Relaxed structures: HfZr4S3Se7

A uniaxial stress strained HfZr4S3Se7 along [11-20]. Positive strain is tensile. The atoms and the rest of the lattice relaxed, so that the only stress is the imposed one.

HfZr4S3Se7 (P3m1), relaxed in r2SCAN+rVV10:
{"group": "P3m1", "cell": {"a": 3.749, "c": 30.452}, "sites": [["Hf", "1a", 0, 0, 0.601], ["S", "1b", "1/3", "2/3", 0.45], ["S", "1c", "2/3", "1/3", 0.752], ["S", "1c", "2/3", "1/3", 0.9494], ["Se", "1b", "1/3", "2/3", 0.0476], ["Se", "1b", "1/3", "2/3", 0.2518], ["Se", "1b", "1/3", "2/3", 0.6522], ["Se", "1b", "1/3", "2/3", 0.8502], ["Se", "1c", "2/3", "1/3", 0.1477], ["Se", "1c", "2/3", "1/3", 0.3518], ["Se", "1c", "2/3", "1/3", 0.5498], ["Zr", "1a", 0, 0, 0.1997], ["Zr", "1a", 0, 0, 0.4047], ["Zr", "1a", 0, 0, 0.7973], ["Zr", "1a", 0, 0, 0.9948]]}

HfZr4S3Se7 (P3m1), +1% uniaxial strain along [11-20], relaxed in r2SCAN+D3(BJ):
{"group": "Cm", "cell": {"a": 6.475, "b": 3.783, "c": 30.34, "beta": 90.21}, "sites": [["Hf", "2a", 0.4999, 0.5, 0.399], ["S", "2a", 0.1664, 0.5, 0.2478], ["S", "2a", 0.1665, 0.5, 0.0504], ["S", "2a", 0.3336, 0, 0.5502], ["Se", "2a", 0.1666, 0.5, 0.4502], ["Se", "2a", 0.1666, 0.5, 0.8523], ["Se", "2a", 0.1669, 0.5, 0.6482], ["Se", "2a", 0.3332, 0, 0.1498], ["Se", "2a", 0.3332, 0, 0.9524], ["Se", "2a", 0.3333, 0, 0.3478], ["Se", "2a", 0.3335, 0, 0.7483], ["Zr", "2a", 0.0001, 0, 0.8003], ["Zr", "2a", 0.0001, 0, 0.2026], ["Zr", "2a", 0.0002, 0, 0.0052], ["Zr", "2a", 0.4999, 0.5, 0.5954]]}

HfZr4S3Se7 (P3m1), +1% uniaxial strain along [11-20], relaxed in rVV10:
{"group": "Cm", "cell": {"a": 6.538, "b": 3.821, "c": 30.313, "beta": 90.2}, "sites": [["Hf", "2a", 0.4999, 0.5, 0.3989], ["S", "2a", 0.1664, 0.5, 0.2485], ["S", "2a", 0.1664, 0.5, 0.0513], ["S", "2a", 0.3336, 0, 0.5493], ["Se", "2a", 0.1665, 0.5, 0.4512], ["Se", "2a", 0.1666, 0.5, 0.8534], ["Se", "2a", 0.167, 0.5, 0.649], ["Se", "2a", 0.3331, 0, 0.1489], ["Se", "2a", 0.3331, 0, 0.9517], ["Se", "2a", 0.3333, 0, 0.3466], ["Se", "2a", 0.3335, 0, 0.7473], ["Zr", "2a", 0.0001, 0, 0.8003], ["Zr", "2a", 0.0003, 0, 0.2029], ["Zr", "2a", 0.0004, 0, 0.0057], ["Zr", "2a", 0.4997, 0.5, 0.5949]]}

HfZr4S3Se7 (P3m1), +1% uniaxial strain along [11-20], relaxed in r2SCAN+rVV10:
{"group": "Cm", "cell": {"a": 6.48, "b": 3.786, "c": 30.393, "beta": 90.2}, "sites": [["Hf", "2a", 0.5, 0.5, 0.399], ["S", "2a", 0.1665, 0.5, 0.2479], ["S", "2a", 0.1665, 0.5, 0.0504], ["S", "2a", 0.3336, 0, 0.5501], ["Se", "2a", 0.1666, 0.5, 0.4501], ["Se", "2a", 0.1666, 0.5, 0.8522], ["Se", "2a", 0.1668, 0.5, 0.6481], ["Se", "2a", 0.3332, 0, 0.1499], ["Se", "2a", 0.3332, 0, 0.9524], ["Se", "2a", 0.3333, 0, 0.3479], ["Se", "2a", 0.3335, 0, 0.7483], ["Zr", "2a", 0.0001, 0, 0.8003], ["Zr", "2a", 0.0002, 0, 0.2027], ["Zr", "2a", 0.0002, 0, 0.0052], ["Zr", "2a", 0.4998, 0.5, 0.5953]]}

HfZr4S3Se7 (P3m1), +2% uniaxial strain along [11-20], relaxed in r2SCAN+D3(BJ):
{"group": "Cm", "cell": {"a": 6.462, "b": 3.821, "c": 30.282, "beta": 90.42}, "sites": [["Hf", "2a", 0.4999, 0.5, 0.399], ["S", "2a", 0.1664, 0.5, 0.2476], ["S", "2a", 0.1664, 0.5, 0.0503], ["S", "2a", 0.3336, 0, 0.5504], ["Se", "2a", 0.1665, 0.5, 0.8522], ["Se", "2a", 0.1666, 0.5, 0.4501], ["Se", "2a", 0.1669, 0.5, 0.6481], ["Se", "2a", 0.3331, 0, 0.1499], ["Se", "2a", 0.3331, 0, 0.9525], ["Se", "2a", 0.3333, 0, 0.348], ["Se", "2a", 0.3335, 0, 0.7485], ["Zr", "2a", 0, 0, 0.8003], ["Zr", "2a", 0.0004, 0, 0.2026], ["Zr", "2a", 0.0005, 0, 0.0053], ["Zr", "2a", 0.4995, 0.5, 0.5954]]}

HfZr4S3Se7 (P3m1), +2% uniaxial strain along [11-20], relaxed in rVV10:
{"group": "Cm", "cell": {"a": 6.524, "b": 3.858, "c": 30.246, "beta": 90.42}, "sites": [["Hf", "2a", 0.4999, 0.5, 0.3989], ["S", "2a", 0.1663, 0.5, 0.0512], ["S", "2a", 0.1663, 0.5, 0.2484], ["S", "2a", 0.3337, 0, 0.5495], ["Se", "2a", 0.1665, 0.5, 0.4511], ["Se", "2a", 0.1665, 0.5, 0.8533], ["Se", "2a", 0.1671, 0.5, 0.6489], ["Se", "2a", 0.3329, 0, 0.9518], ["Se", "2a", 0.3329, 0, 0.149], ["Se", "2a", 0.3333, 0, 0.3467], ["Se", "2a", 0.3335, 0, 0.7474], ["Zr", "2a", 0, 0, 0.8003], ["Zr", "2a", 0.0008, 0, 0.2029], ["Zr", "2a", 0.0009, 0, 0.0058], ["Zr", "2a", 0.4992, 0.5, 0.5949]]}

HfZr4S3Se7 (P3m1), +2% uniaxial strain along [11-20], relaxed in r2SCAN+rVV10:
{"group": "Cm", "cell": {"a": 6.466, "b": 3.824, "c": 30.331, "beta": 90.42}, "sites": [["Hf", "2a", 0.5, 0.5, 0.399], ["S", "2a", 0.1664, 0.5, 0.2477], ["S", "2a", 0.1664, 0.5, 0.0503], ["S", "2a", 0.3336, 0, 0.5503], ["Se", "2a", 0.1665, 0.5, 0.8521], ["Se", "2a", 0.1666, 0.5, 0.45], ["Se", "2a", 0.1669, 0.5, 0.648], ["Se", "2a", 0.3331, 0, 0.15], ["Se", "2a", 0.3331, 0, 0.9526], ["Se", "2a", 0.3334, 0, 0.348], ["Se", "2a", 0.3335, 0, 0.7484], ["Zr", "2a", 0, 0, 0.8003], ["Zr", "2a", 0.0005, 0, 0.2027], ["Zr", "2a", 0.0006, 0, 0.0053], ["Zr", "2a", 0.4995, 0.5, 0.5953]]}

HfZr4S3Se7 (P3m1), +3% uniaxial strain along [11-20], relaxed in r2SCAN+D3(BJ):
{"group": "Cm", "cell": {"a": 6.448, "b": 3.858, "c": 30.222, "beta": 90.65}, "sites": [["Hf", "2a", 0.4999, 0.5, 0.399], ["S", "2a", 0.1664, 0.5, 0.2475], ["S", "2a", 0.1664, 0.5, 0.0501], ["S", "2a", 0.3336, 0, 0.5505], ["Se", "2a", 0.1665, 0.5, 0.8521], ["Se", "2a", 0.1666, 0.5, 0.4499], ["Se", "2a", 0.1671, 0.5, 0.648], ["Se", "2a", 0.3329, 0, 0.15], ["Se", "2a", 0.333, 0, 0.9527], ["Se", "2a", 0.3332, 0, 0.3481], ["Se", "2a", 0.3335, 0, 0.7486], ["Zr", "2a", 0, 0, 0.8003], ["Zr", "2a", 0.0007, 0, 0.2026], ["Zr", "2a", 0.0009, 0, 0.0053], ["Zr", "2a", 0.4992, 0.5, 0.5954]]}

HfZr4S3Se7 (P3m1), +3% uniaxial strain along [11-20], relaxed in rVV10:
{"group": "Cm", "cell": {"a": 6.51, "b": 3.896, "c": 30.178, "beta": 90.64}, "sites": [["Hf", "2a", 0.4999, 0.5, 0.3989], ["S", "2a", 0.1662, 0.5, 0.051], ["S", "2a", 0.1663, 0.5, 0.2482], ["S", "2a", 0.3338, 0, 0.5496], ["Se", "2a", 0.1665, 0.5, 0.8532], ["Se", "2a", 0.1666, 0.5, 0.451], ["Se", "2a", 0.1674, 0.5, 0.6488], ["Se", "2a", 0.3326, 0, 0.9519], ["Se", "2a", 0.3326, 0, 0.1491], ["Se", "2a", 0.3333, 0, 0.3468], ["Se", "2a", 0.3335, 0, 0.7475], ["Zr", "2a", 0.0012, 0, 0.203], ["Zr", "2a", 0.0014, 0, 0.0058], ["Zr", "2a", 0.4987, 0.5, 0.5949], ["Zr", "2a", 0.5, 0.5, 0.8003]]}

HfZr4S3Se7 (P3m1), +3% uniaxial strain along [11-20], relaxed in r2SCAN+rVV10:
{"group": "Cm", "cell": {"a": 6.453, "b": 3.861, "c": 30.268, "beta": 90.65}, "sites": [["Hf", "2a", 0.4999, 0.5, 0.399], ["S", "2a", 0.1664, 0.5, 0.2476], ["S", "2a", 0.1664, 0.5, 0.0501], ["S", "2a", 0.3336, 0, 0.5504], ["Se", "2a", 0.1665, 0.5, 0.852], ["Se", "2a", 0.1666, 0.5, 0.4499], ["Se", "2a", 0.167, 0.5, 0.6479], ["Se", "2a", 0.333, 0, 0.1501], ["Se", "2a", 0.333, 0, 0.9527], ["Se", "2a", 0.3333, 0, 0.3481], ["Se", "2a", 0.3335, 0, 0.7486], ["Zr", "2a", 0, 0, 0.8003], ["Zr", "2a", 0.0008, 0, 0.2027], ["Zr", "2a", 0.0009, 0, 0.0053], ["Zr", "2a", 0.4991, 0.5, 0.5953]]}

HfZr4S3Se7 (P3m1), +3% uniaxial strain along [11-20], other dimensions held, relaxed in r2SCAN+D3(BJ):
{"group": "Cm", "cell": {"a": 6.488, "b": 3.858, "c": 30.391, "beta": 90.0}, "sites": [["Hf", "2a", 0.0004, 0, 0.601], ["S", "2a", 0.1639, 0.5, 0.9503], ["S", "2a", 0.1641, 0.5, 0.7529], ["S", "2a", 0.3362, 0, 0.4491], ["Se", "2a", 0.1644, 0.5, 0.1483], ["Se", "2a", 0.1649, 0.5, 0.5505], ["Se", "2a", 0.1657, 0.5, 0.3524], ["Se", "2a", 0.3344, 0, 0.0469], ["Se", "2a", 0.3346, 0, 0.8496], ["Se", "2a", 0.3356, 0, 0.251], ["Se", "2a", 0.3357, 0, 0.6515], ["Zr", "2a", 0.0001, 0, 0.1997], ["Zr", "2a", 0.0002, 0, 0.4047], ["Zr", "2a", 0.5, 0.5, 0.9947], ["Zr", "2a", 0.5, 0.5, 0.7974]]}

HfZr4S3Se7 (P3m1), +3% uniaxial strain along [11-20], other dimensions held, relaxed in rVV10:
{"group": "Cm", "cell": {"a": 6.552, "b": 3.896, "c": 30.379, "beta": 90.0}, "sites": [["Hf", "2a", 0.5, 0.5, 0.601], ["S", "2a", 0.1636, 0.5, 0.9495], ["S", "2a", 0.1642, 0.5, 0.7523], ["S", "2a", 0.3365, 0, 0.4498], ["Se", "2a", 0.1645, 0.5, 0.5494], ["Se", "2a", 0.1646, 0.5, 0.1473], ["Se", "2a", 0.1662, 0.5, 0.3516], ["Se", "2a", 0.3338, 0, 0.0477], ["Se", "2a", 0.3345, 0, 0.8505], ["Se", "2a", 0.3354, 0, 0.6527], ["Se", "2a", 0.3357, 0, 0.2521], ["Zr", "2a", 0.0002, 0, 0.1997], ["Zr", "2a", 0.0002, 0, 0.9943], ["Zr", "2a", 0.0008, 0, 0.7971], ["Zr", "2a", 0.4999, 0.5, 0.405]]}

HfZr4S3Se7 (P3m1), +3% uniaxial strain along [11-20], other dimensions held, relaxed in r2SCAN+rVV10:
{"group": "Cm", "cell": {"a": 6.493, "b": 3.861, "c": 30.449, "beta": 90.0}, "sites": [["Hf", "2a", 0.0003, 0, 0.601], ["S", "2a", 0.1638, 0.5, 0.9503], ["S", "2a", 0.1641, 0.5, 0.7529], ["S", "2a", 0.3362, 0, 0.4491], ["Se", "2a", 0.1644, 0.5, 0.1484], ["Se", "2a", 0.1649, 0.5, 0.5505], ["Se", "2a", 0.1657, 0.5, 0.3525], ["Se", "2a", 0.3343, 0, 0.0469], ["Se", "2a", 0.3346, 0, 0.8495], ["Se", "2a", 0.3356, 0, 0.251], ["Se", "2a", 0.3357, 0, 0.6515], ["Zr", "2a", 0.0001, 0, 0.1997], ["Zr", "2a", 0.0001, 0, 0.7973], ["Zr", "2a", 0.0001, 0, 0.4047], ["Zr", "2a", 0.4999, 0.5, 0.9947]]}
